Relaxed structures: WMoS2Se2

The amount of Cl in WMoS2Se2 was varied, by putting it in place of one Se atom (site 1 of 4) in cells of 36 and 12 atoms. In each cell the atoms and the lattice relaxed.

Cl substituting for Se (site 1 of 4) in WMoS2Se2 (P3m1), 8.33% Cl, spin-polarized, relaxed in PBE+D3(BJ) (VASP):
{"group": "P31m", "cell": {"a": 5.544, "c": 24.869}, "sites": [["Cl", "1a", 0, 0, 0.1952], ["Mo", "1a", 0, 0, 0.3784], ["Mo", "2b", "1/3", "2/3", 0.3783], ["Mo", "3c", 0, 0.3333, 0.6185], ["S", "1a", 0, 0, 0.5568], ["S", "2b", "1/3", "2/3", 0.5568], ["S", "3c", 0, 0.3329, 0.316], ["S", "3c", 0, 0.3334, 0.8066], ["S", "3c", 0, 0.3335, 0.4407], ["Se", "1a", 0, 0, 0.0607], ["Se", "1a", 0, 0, 0.6875], ["Se", "2b", "1/3", "2/3", 0.0597], ["Se", "2b", "1/3", "2/3", 0.2002], ["Se", "2b", "1/3", "2/3", 0.6875], ["Se", "3c", 0, 0.3331, 0.9384], ["W", "1a", 0, 0, 0.8688], ["W", "2b", "1/3", "2/3", 0.8689], ["W", "3c", 0, 0.3384, 0.1296]]}

Cl substituting for Se (site 1 of 4) in WMoS2Se2 (P3m1), 25% Cl, relaxed in PBE+D3(BJ) (VASP):
12
Lattice="1.5923 0 2.758 1.5923 0 -2.758 0 25.1112 0" pbc="T T T"
W 0 3.186 0
S 0 7.999 0
S 0 11.108 0
Mo 0 15.543 0
S 0 20.23 0
Se 0 23.518 0
Se 1.592 1.481 0.919
Cl 1.592 4.997 0.919
Mo 1.592 9.553 0.919
S 1.592 14.004 0.919
Se 1.592 17.265 0.919
W 1.592 21.783 0.919
